Computed properties of Cu3Zn2Al (Cmmm)

Cu3Zn2Al was built from Au3Zn2Al (Cmmm) by replacing Au by Cu.

Method
Structure relaxed by r2SCAN in our DFT code. Also run on that structure: RPA@r2SCAN (VASP). Relaxed separately: the hybrid HSE06 (our DFT code) and PBEsol (our DFT code).

Computing times, on virtual CPUs of a shared AMD EPYC server
Method | k-points | One run
r2SCAN (our DFT code) | 9×9×12 | 60 s on 1 CPU
PBEsol (our DFT code) | 9×9×12 | 44 s on 1 CPU
r2SCAN+D3(BJ)-ATM+SOC (our DFT code) | 9×9×12 | 84 s on 2 CPUs
HSE06 (our DFT code) | 7×7×10 | 41 s on 6 CPUs
HSE03 (our DFT code) | 7×7×10 | 36 s on 6 CPUs
RPA@r2SCAN (VASP) | n/a | not given
One run is the wall time to compute the 6-atom cell from scratch, at fixed geometry with those k-points, plus any analysis of its bands, orbitals and charges, which differs between methods. The RPA's time for a cell covers about twenty starts of its program, on the primitive cell and several k-meshes, which count as one run.

The RPA's numerical error is about 5 meV per atom in a crystal with a clear gap and 15 in one without, or at times three times that, so it doesn't resolve smaller differences. HSE06 tends to make a metal's bands too wide and its moments too large, so a GGA is often nearer to measurement. The density of states is a broadened average over interpolated bands, and can be 20% or more from the value at the Fermi level itself.

Properties
Property | r2SCAN | HSE06 | PBEsol | RPA@r2SCAN
Formation energy (eV/atom) | −0.162 | −0.171 | −0.154 | −0.155
Volume per atom (Å³) | 12.57 | 13.05 | 12.46 | n/a
Bulk modulus (GPa) | n/a | 115 | 137 | n/a
Density of states at E_F (states/eV per atom) | 0.19 | 0.16 | 0.20 | n/a
Highest phonon at Γ (cm⁻¹) | 307 | 286 | 305 | n/a

It has no band gap in r2SCAN. It has none in HSE06 or HSE03 either. The machine-learned potential PET-OMAD-S has no result, as it relaxes the crystal to another structure.

Stability
At 0 K, r2SCAN finds no imaginary vibration at the zone centre.

Structure
{"space_group": "Cmmm (No. 65)", "abc_angstrom": [4.148, 12.437, 2.923], "angles": [90, 90, 90], "sites": [["Al", "2c", 0, 0.5, 0.5], ["Zn", "4j", 0, 0.1672, 0.5], ["Cu", "2a", 0, 0, 0], ["Cu", "4i", 0, 0.3337, 0]]}